Computed properties of W2VS4Se2 (Cm)

W2VS4Se2 was modelled from W2MoS4Se2 (Cm; itself made from WS2 by substitution) by replacing Mo by V.

Method
The geometry is from PBE+D3(BJ) (420 eV cutoff) under symmetry constraints.

Computing times, on virtual CPUs of a shared Intel Xeon (Granite Rapids) server
Method | k-points | One run
PBE+D3(BJ) | 10×10×4 | 2.4 min on 2 CPUs
One run is the wall time to compute the 9-atom cell from scratch, at fixed geometry with those k-points, plus any analysis of its bands, orbitals and charges, which differs between methods.

The density of states is a broadened average over interpolated bands, and can be 20% or more from the value at the Fermi level itself. The formation energy's elemental references include the S8 molecule.

Structure
data_W2VS4Se2
_symmetry_space_group_name_H-M 'Cm'
_symmetry_Int_Tables_number 8
_cell_length_a 12.277
_cell_length_b 3.2
_cell_length_c 9.449
_cell_angle_alpha 90
_cell_angle_beta 119.97
_cell_angle_gamma 90
loop_
_atom_site_label
_atom_site_fract_x
_atom_site_fract_y
_atom_site_fract_z
S1 0.1088 0 0.4685
S2 0.3261 0 0.4071
S3 0.4488 0 0.1497
S4 0.669 0 0.0879
Se1 0.7661 0 0.8141
Se2 0.0085 0 0.7403
V1 0.6669 0 0.3359
W1 0.3287 0 0.6608
W2 0.0022 0 0.0044

Properties
Property | PBE+D3(BJ)
Formation energy (eV/atom) | −0.833
Volume per atom (Å³) | 17.87
Density of states at E_F (states/eV per atom) | 0.43

It has no band gap in PBE+D3(BJ), and the states at the Fermi level are mainly V d and W d.